Tl4H3F (I4/mmm)

Tl4H3F was modelled from K4H3F (I4/mmm) by replacing K by Tl.

Method
The geometry is from r2SCAN (our DFT code, 500 eV cutoff) under symmetry constraints. Values from the hybrid HSE06 (our DFT code), PBEsol (our DFT code) and r2SCAN+SOC (our DFT code) follow a separate relaxation.

Computing times, on virtual CPUs of a shared AMD EPYC server
Method | k-points | One run
r2SCAN (our DFT code) | 10×10×10 | 58 s on 1 CPU
PBEsol (our DFT code) | 10×10×10 | 37 s on 1 CPU
MN12-L (VASP) | 10×10×10 | not given
r2SCAN+SOC (our DFT code) | 10×10×10 | 61 s on 2 CPUs
HSE06 (our DFT code) | 10×10×10 | 31 s on 16 CPUs
One run is the wall time to compute the 8-atom cell from scratch, at fixed geometry with those k-points, plus any analysis of its bands, orbitals and charges, which differs between methods.

A machine-learned potential finds that this structure, once disturbed, distorts and gains at least 97 meV per atom. HSE06 tends to make a metal's bands too wide and its moments too large, so a GGA is often nearer to measurement. The density of states is a broadened average over interpolated bands, and can be 20% or more from the value at the Fermi level itself.

Structure
data_Tl4H3F
_symmetry_space_group_name_H-M 'I4/mmm'
_symmetry_Int_Tables_number 139
_cell_length_a 5.408
_cell_length_b 5.408
_cell_length_c 10.93
_cell_angle_alpha 90
_cell_angle_beta 90
_cell_angle_gamma 90
loop_
_atom_site_label
_atom_site_fract_x
_atom_site_fract_y
_atom_site_fract_z
H1 0 0 0
H2 0 0.5 0.25
F1 0 0 0.5
Tl1 0 0.5 0
Tl2 0 0 0.2493

Properties
Method | Formation energy (eV/atom) | Volume per atom (Å³) | Density of states at E_F (states/eV per atom) | Highest phonon at Γ (cm⁻¹)
r2SCAN | −0.105 | 19.98 | 0.15 | 432
HSE06 | −0.034 | 20.75 | 0.12 | n/a
PBEsol | −0.065 | 18.63 | 0.22 | 363
r2SCAN+SOC | −0.042 | 19.57 | 0.15 | n/a

It has no band gap in r2SCAN. It has none in HSE06 either. The machine-learned potential SevenNet-0 disagrees on the highest TO phonon at Γ, giving 156 cm⁻¹.

Stability
At 0 K, r2SCAN finds it unstable, with imaginary vibration at the zone centre (down to 844i cm⁻¹).